Crystal record: Zr5MnSb3 (P63/mcm)

The starting structure is a calculated one from the Materials Cloud three-dimensional crystals database, as copied in the data set Massive Atomic Diversity.

r2SCAN: meta-GGA DFT (VASP), gave the structure
PBEsol: plane-wave DFT (VASP), relaxed for itself
MS-B86bl: meta-GGA DFT (VASP), at the r2SCAN geometry

Computing times, on virtual CPUs of a shared Intel Xeon server
Method | k-points | One run
r2SCAN (VASP) | 5×5×6 | 5.8 min on 16 CPUs
PBEsol (VASP) | 5×5×6 | 4.8 min on 16 CPUs
MS-B86bl (VASP) | 5×5×6 | 6.7 min on 16 CPUs
One run is the wall time to compute the 18-atom cell from scratch, at fixed geometry with those k-points, plus any analysis of its bands, orbitals and charges, which differs between methods.

r2SCAN tends to overstate a metal's moments. The formation energy's elemental references include antiferromagnetic fcc Mn. MS-B86bl is a meta-GGA “made simple”, meant for molecules on metals. The density of states is a broadened average over interpolated bands, and can be 20% or more from the value at the Fermi level itself. The spins were started parallel.

The crystal is hexagonal (P63/mcm). Its primitive cell in POSCAR format:
Zr5MnSb3
1.0
8.6703 0 0
-4.3351 7.5087 0
0 0 5.8423
Mn Zr Sb
2 10 6
Direct
0 0 0
0 0 0.5
0.3333 0.6667 0
0.6667 0.3333 0
0.6667 0.3333 0.5
0.3333 0.6667 0.5
0.2691 0 0.25
0.7309 0 0.75
0.2691 0.2691 0.75
0.7309 0.7309 0.25
0 0.2691 0.25
0 0.7309 0.75
0.6171 0 0.25
0.3829 0 0.75
0.6171 0.6171 0.75
0.3829 0.3829 0.25
0 0.6171 0.25
0 0.3829 0.75

Property | r2SCAN | PBEsol | MS-B86bl
Formation energy (eV/atom) | −0.661 | −0.643 | n/a
Spin moment per atom (μB) | 0.32 | 0.14 | 0.27
Volume per atom (Å³) | 21.13 | 20.23 | n/a
Density of states within 0.4 eV of E_F (states/eV per atom) | 0.68 | 0.78 | 0.74

It has no band gap in r2SCAN, and the states at the Fermi level are mainly Zr d and Mn d.